Relaxed structures: HgZnSe2

One point defect at a time was put into HgZnSe2: Zn vacancy (site 3 of 3); Se-on-Hg antisite (site 3 of 3); Zn interstitial. The perfect cell has 36 atoms. Its lattice was held, and the atoms relaxed.

A neutral Zn vacancy (site 3 of 3) in HgZnSe2 (P3m1), 36-atom cell, relaxed in PBEsol (GPAW):
{"group": "P31m", "cell": {"a": 7.177, "c": 20.625}, "sites": [["Hg", "3c", 0, 0.3406, 0.8522], ["Hg", "3c", 0, 0.6664, 0.3301], ["Hg", "3c", 0, 0.6668, 0.668], ["Se", "1a", 0, 0, 0.1199], ["Se", "1a", 0, 0, 0.6131], ["Se", "2b", "1/3", "2/3", 0.126], ["Se", "2b", "1/3", "2/3", 0.6134], ["Se", "3c", 0, 0.3327, 0.2774], ["Se", "3c", 0, 0.3334, 0.976], ["Se", "3c", 0, 0.6664, 0.4586], ["Se", "3c", 0, 0.6717, 0.794], ["Zn", "1a", 0, 0, 0.4943], ["Zn", "2b", "1/3", "2/3", 0.0041], ["Zn", "2b", "1/3", "2/3", 0.4946], ["Zn", "3c", 0, 0.3246, 0.1566]]}
